Relaxed structures: WN

A uniaxial stress strained WN along [1-100]. Positive strain is tensile. The atoms and the rest of the lattice relaxed, so that the only stress is the imposed one.

WN (P-6m2), -1% uniaxial strain along [1-100], relaxed in PBEsol (VASP):
{"group": "Amm2", "cell": {"a": 2.888, "b": 2.851, "c": 4.882}, "sites": [["N", "2a", 0, 0, 0.3329], ["W", "2b", 0.5, 0, 0.6671]]}

WN (P-6m2), -0.5% uniaxial strain along [1-100], relaxed in PBEsol (VASP):
{"group": "Amm2", "cell": {"a": 2.883, "b": 2.849, "c": 4.907}, "sites": [["N", "2a", 0, 0, 0.3331], ["W", "2b", 0.5, 0, 0.6669]]}

WN (P-6m2), +0.5% uniaxial strain along [1-100], relaxed in PBEsol (VASP):
{"group": "Amm2", "cell": {"a": 2.873, "b": 2.845, "c": 4.956}, "sites": [["N", "2a", 0, 0, 0.6665], ["W", "2b", 0.5, 0, 0.3335]]}

WN (P-6m2), +1% uniaxial strain along [1-100], relaxed in PBEsol (VASP):
{"group": "Amm2", "cell": {"a": 2.868, "b": 2.843, "c": 4.981}, "sites": [["N", "2a", 0, 0, 0.6664], ["W", "2b", 0.5, 0, 0.3336]]}

WN (P-6m2), +1% uniaxial strain along [1-100], other dimensions held, relaxed in PBEsol (VASP):
{"group": "Amm2", "cell": {"a": 2.878, "b": 2.847, "c": 4.981}, "sites": [["N", "2a", 0, 0, 0.6664], ["W", "2b", 0.5, 0, 0.3336]]}
